Relaxed structures: Sc4Sn2N

In Sc4Sn2N, a fraction x of the Sn atoms was replaced by Ge. Every composition used one cell of 14 atoms with 4 of these sites, and the atoms and the lattice relaxed.

Sc4Sn2N (I4/mmm), relaxed in r2SCAN:
{"group": "I4/mmm", "cell": {"a": 4.375, "c": 14.943}, "sites": [["N", "2a", 0, 0, 0], ["Sc", "4c", 0, 0.5, 0], ["Sc", "4e", 0, 0, 0.1536], ["Sn", "4e", 0, 0, 0.3549]]}

Sc4Sn2N (I4/mmm), relaxed in PBEsol:
{"group": "I4/mmm", "cell": {"a": 4.336, "c": 14.787}, "sites": [["N", "2a", 0, 0, 0], ["Sc", "4c", 0, 0.5, 0], ["Sc", "4e", 0, 0, 0.1533], ["Sn", "4e", 0, 0, 0.3548]]}

Sc4Sn2N (I4/mmm), relaxed in r2SCAN+D3(BJ):
{"group": "I4/mmm", "cell": {"a": 4.35, "c": 14.87}, "sites": [["N", "2a", 0, 0, 0], ["Sc", "4c", 0, 0.5, 0], ["Sc", "4e", 0, 0, 0.1544], ["Sn", "4e", 0, 0, 0.3548]]}

Sc8Sn3GeN2 (Amm2), relaxed in PBEsol:
{"group": "Amm2", "cell": {"a": 6.089, "b": 6.088, "c": 14.627}, "sites": [["Ge", "2a", 0, 0, 0.6393], ["N", "2a", 0, 0, 0.9991], ["N", "2b", 0.5, 0, 0.5014], ["Sc", "2a", 0, 0, 0.1546], ["Sc", "2a", 0, 0, 0.8397], ["Sc", "2b", 0.5, 0, 0.3472], ["Sc", "2b", 0.5, 0, 0.6553], ["Sc", "8f", 0.2466, 0.2476, 0.5018], ["Sn", "2a", 0, 0, 0.3541], ["Sn", "2b", 0.5, 0, 0.1461], ["Sn", "2b", 0.5, 0, 0.8563]]}

Sc4SnGeN (Cmcm), relaxed in PBEsol:
{"group": "Cmcm", "cell": {"a": 6.041, "b": 14.461, "c": 6.046}, "sites": [["Ge", "4c", 0, 0.3886, 0.25], ["N", "4c", 0, 0.2526, 0.75], ["Sc", "4c", 0, 0.0959, 0.75], ["Sc", "4c", 0, 0.4122, 0.75], ["Sc", "8d", 0.25, 0.25, 0], ["Sn", "4c", 0, 0.1033, 0.25]]}

Sc4SnGeN (Cmcm), relaxed in r2SCAN+D3(BJ):
{"group": "Cmcm", "cell": {"a": 6.056, "b": 14.539, "c": 6.061}, "sites": [["Ge", "4c", 0, 0.1111, 0.25], ["N", "4c", 0, 0.2476, 0.75], ["Sc", "4c", 0, 0.0865, 0.75], ["Sc", "4c", 0, 0.4052, 0.75], ["Sc", "8d", 0.25, 0.25, 0], ["Sn", "4c", 0, 0.3968, 0.25]]}

Sc8SnGe3N2 (Amm2), relaxed in PBEsol:
{"group": "Amm2", "cell": {"a": 5.998, "b": 5.996, "c": 14.281}, "sites": [["Ge", "2a", 0, 0, 0.6397], ["Ge", "2b", 0.5, 0, 0.1415], ["Ge", "2b", 0.5, 0, 0.8604], ["N", "2a", 0, 0, 0.9986], ["N", "2b", 0.5, 0, 0.5015], ["Sc", "2a", 0, 0, 0.1561], ["Sc", "2a", 0, 0, 0.838], ["Sc", "2b", 0.5, 0, 0.3383], ["Sc", "2b", 0.5, 0, 0.6637], ["Sc", "8f", 0.2535, 0.2476, 0.0018], ["Sn", "2a", 0, 0, 0.355]]}

Sc4Ge2N (I4/mmm), relaxed in r2SCAN+D3(BJ):
{"group": "I4/mmm", "cell": {"a": 4.217, "c": 14.164}, "sites": [["Ge", "4e", 0, 0, 0.3592], ["N", "2a", 0, 0, 0], ["Sc", "4c", 0, 0.5, 0], ["Sc", "4e", 0, 0, 0.1645]]}
